Relaxed structures: Th2NAsO

Biaxial strain was applied to Th2NAsO in the (0001) plane. Positive strain is tensile. The atoms and the rest of the lattice relaxed, so that the only stress is the imposed one.

Th2NAsO (P3m1), relaxed in r2SCAN+D3(BJ)-ATM (our DFT code):
{"group": "P3m1", "cell": {"a": 4.048, "c": 6.976}, "sites": [["As", "1c", "2/3", "1/3", 0.7105], ["N", "1b", "1/3", "2/3", 0.1003], ["O", "1a", 0, 0, 0.3461], ["Th", "1a", 0, 0, 0.9998], ["Th", "1b", "1/3", "2/3", 0.4353]]}

Th2NAsO (P3m1), relaxed in SCAN+rVV10 (VASP):
{"group": "P3m1", "cell": {"a": 4.043, "c": 6.964}, "sites": [["As", "1c", "2/3", "1/3", 0.7106], ["N", "1b", "1/3", "2/3", 0.1], ["O", "1a", 0, 0, 0.3464], ["Th", "1a", 0, 0, 0.9995], ["Th", "1b", "1/3", "2/3", 0.4355]]}

Th2NAsO (P3m1), +0.5% biaxial strain in the (0001) plane, relaxed in r2SCAN (our DFT code):
{"group": "P3m1", "cell": {"a": 4.079, "c": 6.965}, "sites": [["As", "1c", "2/3", "1/3", 0.7104], ["N", "1b", "1/3", "2/3", 0.1006], ["O", "1a", 0, 0, 0.3456], ["Th", "1a", 0, 0, 0.0004], ["Th", "1b", "1/3", "2/3", 0.435]]}

Th2NAsO (P3m1), +0.5% biaxial strain in the (0001) plane, relaxed in PBEsol (our DFT code):
{"group": "P3m1", "cell": {"a": 4.035, "c": 6.91}, "sites": [["As", "1c", "2/3", "1/3", 0.7109], ["N", "1b", "1/3", "2/3", 0.0993], ["O", "1a", 0, 0, 0.3462], ["Th", "1a", 0, 0, 0], ["Th", "1b", "1/3", "2/3", 0.4356]]}

Th2NAsO (P3m1), +0.5% biaxial strain in the (0001) plane, relaxed in r2SCAN+D3(BJ)-ATM (our DFT code):
{"group": "P3m1", "cell": {"a": 4.068, "c": 6.949}, "sites": [["As", "1c", "2/3", "1/3", 0.7105], ["N", "1b", "1/3", "2/3", 0.1003], ["O", "1a", 0, 0, 0.3459], ["Th", "1a", 0, 0, 0], ["Th", "1b", "1/3", "2/3", 0.4353]]}

Th2NAsO (P3m1), +0.5% biaxial strain in the (0001) plane, relaxed in SCAN+rVV10 (VASP):
{"group": "P3m1", "cell": {"a": 4.063, "c": 6.937}, "sites": [["As", "1c", "2/3", "1/3", 0.7106], ["N", "1b", "1/3", "2/3", 0.0999], ["O", "1a", 0, 0, 0.3464], ["Th", "1a", 0, 0, 0.9996], ["Th", "1b", "1/3", "2/3", 0.4355]]}

Th2NAsO (P3m1), +1% biaxial strain in the (0001) plane, relaxed in r2SCAN (our DFT code):
{"group": "P3m1", "cell": {"a": 4.099, "c": 6.939}, "sites": [["As", "1c", "2/3", "1/3", 0.7104], ["N", "1b", "1/3", "2/3", 0.1006], ["O", "1a", 0, 0, 0.3454], ["Th", "1a", 0, 0, 0.0006], ["Th", "1b", "1/3", "2/3", 0.4351]]}

Th2NAsO (P3m1), +1% biaxial strain in the (0001) plane, relaxed in PBEsol (our DFT code):
{"group": "P3m1", "cell": {"a": 4.055, "c": 6.883}, "sites": [["As", "1c", "2/3", "1/3", 0.7109], ["N", "1b", "1/3", "2/3", 0.0992], ["O", "1a", 0, 0, 0.3461], ["Th", "1a", 0, 0, 0.0002], ["Th", "1b", "1/3", "2/3", 0.4356]]}

Th2NAsO (P3m1), +1% biaxial strain in the (0001) plane, relaxed in r2SCAN+D3(BJ)-ATM (our DFT code):
{"group": "P3m1", "cell": {"a": 4.088, "c": 6.923}, "sites": [["As", "1c", "2/3", "1/3", 0.7105], ["N", "1b", "1/3", "2/3", 0.1002], ["O", "1a", 0, 0, 0.3457], ["Th", "1a", 0, 0, 0.0002], ["Th", "1b", "1/3", "2/3", 0.4354]]}

Th2NAsO (P3m1), +1% biaxial strain in the (0001) plane, relaxed in SCAN+rVV10 (VASP):
{"group": "P3m1", "cell": {"a": 4.083, "c": 6.911}, "sites": [["As", "1c", "2/3", "1/3", 0.7106], ["N", "1b", "1/3", "2/3", 0.0998], ["O", "1a", 0, 0, 0.3463], ["Th", "1a", 0, 0, 0.9998], ["Th", "1b", "1/3", "2/3", 0.4356]]}

Th2NAsO (P3m1), +1.5% biaxial strain in the (0001) plane, relaxed in r2SCAN (our DFT code):
{"group": "P3m1", "cell": {"a": 4.119, "c": 6.913}, "sites": [["As", "1c", "2/3", "1/3", 0.7104], ["N", "1b", "1/3", "2/3", 0.1005], ["O", "1a", 0, 0, 0.3451], ["Th", "1a", 0, 0, 0.0008], ["Th", "1b", "1/3", "2/3", 0.4351]]}

Th2NAsO (P3m1), +1.5% biaxial strain in the (0001) plane, relaxed in PBEsol (our DFT code):
{"group": "P3m1", "cell": {"a": 4.075, "c": 6.857}, "sites": [["As", "1c", "2/3", "1/3", 0.7109], ["N", "1b", "1/3", "2/3", 0.099], ["O", "1a", 0, 0, 0.346], ["Th", "1a", 0, 0, 0.0004], ["Th", "1b", "1/3", "2/3", 0.4357]]}

Th2NAsO (P3m1), +1.5% biaxial strain in the (0001) plane, relaxed in r2SCAN+D3(BJ)-ATM (our DFT code):
{"group": "P3m1", "cell": {"a": 4.108, "c": 6.896}, "sites": [["As", "1c", "2/3", "1/3", 0.7105], ["N", "1b", "1/3", "2/3", 0.1001], ["O", "1a", 0, 0, 0.3455], ["Th", "1a", 0, 0, 0.0004], ["Th", "1b", "1/3", "2/3", 0.4354]]}

Th2NAsO (P3m1), +1.5% biaxial strain in the (0001) plane, relaxed in SCAN+rVV10 (VASP):
{"group": "P3m1", "cell": {"a": 4.104, "c": 6.885}, "sites": [["As", "1c", "2/3", "1/3", 0.7106], ["N", "1b", "1/3", "2/3", 0.0997], ["O", "1a", 0, 0, 0.3462], ["Th", "1a", 0, 0, 0.9999], ["Th", "1b", "1/3", "2/3", 0.4356]]}

Th2NAsO (P3m1), +1.5% biaxial strain in the (0001) plane, other dimensions held, relaxed in r2SCAN (our DFT code):
{"group": "P3m1", "cell": {"a": 4.119, "c": 6.992}, "sites": [["As", "1c", "2/3", "1/3", 0.7102], ["N", "1b", "1/3", "2/3", 0.1016], ["O", "1a", 0, 0, 0.3444], ["Th", "1a", 0, 0, 0.0016], ["Th", "1b", "1/3", "2/3", 0.4342]]}

Th2NAsO (P3m1), +1.5% biaxial strain in the (0001) plane, other dimensions held, relaxed in PBEsol (our DFT code):
{"group": "P3m1", "cell": {"a": 4.075, "c": 6.937}, "sites": [["As", "1c", "2/3", "1/3", 0.7107], ["N", "1b", "1/3", "2/3", 0.1002], ["O", "1a", 0, 0, 0.3452], ["Th", "1a", 0, 0, 0.0012], ["Th", "1b", "1/3", "2/3", 0.4348]]}

Th2NAsO (P3m1), +1.5% biaxial strain in the (0001) plane, other dimensions held, relaxed in r2SCAN+D3(BJ)-ATM (our DFT code):
{"group": "P3m1", "cell": {"a": 4.108, "c": 6.976}, "sites": [["As", "1c", "2/3", "1/3", 0.7103], ["N", "1b", "1/3", "2/3", 0.1012], ["O", "1a", 0, 0, 0.3448], ["Th", "1a", 0, 0, 0.0012], ["Th", "1b", "1/3", "2/3", 0.4345]]}

Th2NAsO (P3m1), +1.5% biaxial strain in the (0001) plane, other dimensions held, relaxed in SCAN+rVV10 (VASP):
{"group": "P3m1", "cell": {"a": 4.104, "c": 6.964}, "sites": [["As", "1c", "2/3", "1/3", 0.7103], ["N", "1b", "1/3", "2/3", 0.1008], ["O", "1a", 0, 0, 0.3454], ["Th", "1a", 0, 0, 0.0007], ["Th", "1b", "1/3", "2/3", 0.4348]]}
